Crystal record: RbMnAlF6 (Imma)

The starting structure is that of RbMgAlF6 (Imma), with Mg replaced by Mn.

VASP relaxed the atoms and the lattice in PBE+U, with PBE PAW potentials (F, Al, Mn_pv, Rb_sv), a 520 eV cutoff, Gaussian smearing of 0.05 eV, U = 3.9 eV on Mn d and 4×4×4 k-points along the computed cell's own vectors. r2SCAN was run once at that geometry, with no U, from the same starting spins. The spins are collinear and spin–orbit coupling is left out, so no moment has an orbital part. An atom's moment is the part within a sphere round it, so the atoms' moments needn't add up to the cell's. In a test, such moments on V to Ni lay typically 0.2 to 0.4 μB from measured ordered moments. In a test, a search of spin orders like the one below ended with antiparallel spins for three in four known antiferromagnets, and with parallel ones for seven in eight ferromagnets.

Computing times, on virtual CPUs of a shared Intel Xeon server
Method | k-points | Work | Runs | Total CPU time
PBE+U (VASP) | 4×4×4 | 1 cell of 18 atoms, relaxed | 5 | 2 h
r2SCAN (VASP) | 4×4×4 | 1 cell of 18 atoms, fixed geometry | 1 | 70 min
A total includes any relaxation, mostly from another method's geometry, and further runs for band edges, spin states, other properties or references, whose cells and meshes can differ.

The PBE+U formation energy is against the pure elements, each relaxed by the same method but with no U on Mn. It includes the fitted corrections of Wang et al. (2021) that the Materials Project uses: −0.462 eV for each F and −1.668 eV for each Mn. In a test on known compounds, such values lay typically 0.05 eV per atom from measured enthalpies, and over 0.18 in one case of ten. It doesn't show whether the crystal is stable against other compounds.

The crystal is orthorhombic (Imma). Its 18-atom cell in JSON:
{"lattice_angstrom": [[-3.6233, 3.7248, 5.1377], [3.6233, -3.7248, 5.1377], [3.6233, 3.7248, -5.1377]], "species": ["F", "F", "F", "F", "F", "F", "F", "F", "F", "F", "F", "F", "Al", "Al", "Mn", "Mn", "Rb", "Rb"], "fractional": [[0.029, 0.779, 0.25], [0.6548, 0.4048, 0.25], [0.0492, 0.8525, 0.6492], [0.7034, 0.4, 0.8508], [0.7034, 0.8525, 0.3034], [0.0492, 0.4, 0.1966], [0.971, 0.221, 0.75], [0.3452, 0.5952, 0.75], [0.9508, 0.1475, 0.3508], [0.2966, 0.6, 0.1492], [0.2966, 0.1475, 0.6966], [0.9508, 0.6, 0.8034], [0.0, 0.5, 0.0], [0.0, 0.0, 0.5], [0.5, 0.5, 0.0], [0.0, 0.5, 0.5], [0.633, 0.883, 0.75], [0.367, 0.117, 0.25]]}

Spin moments in μB, in the same order of atoms:
PBE+U: 0.00 0.00 −0.02 0.02 0.02 −0.02 0.00 0.00 −0.02 0.02 0.02 −0.02 0.00 0.00 4.68 −4.68 0.00 0.00
r2SCAN: 0.00 0.00 −0.02 0.02 0.02 −0.02 0.00 0.00 −0.02 0.02 0.02 −0.02 0.00 0.00 4.63 −4.63 0.00 0.00

Net spin moment of the 18-atom cell: PBE+U gives 0.00 μB, r2SCAN gives 0.00 μB
Formation energy: PBE+U gives −3.448 eV/atom
Volume: PBE+U gives 15.41 Å³ per atom

In PBE+U the state given has antiparallel spins that cancel, and a gap at the computed k-points. Its spins started with sizes of 5 μB on Mn. The crystal was first relaxed from a start with parallel spins, and one other pattern of signs was then tried at that geometry. That lay 6 meV per atom of Mn below the first state, so it was relaxed in its turn and is the one given. The first had parallel spins, with a net moment of 10.00 μB for this cell. So small a difference leaves the true order open. The relaxation kept the symmetry of the atoms and their starting spins. Any distortions of under 0.02 Å were then averaged out.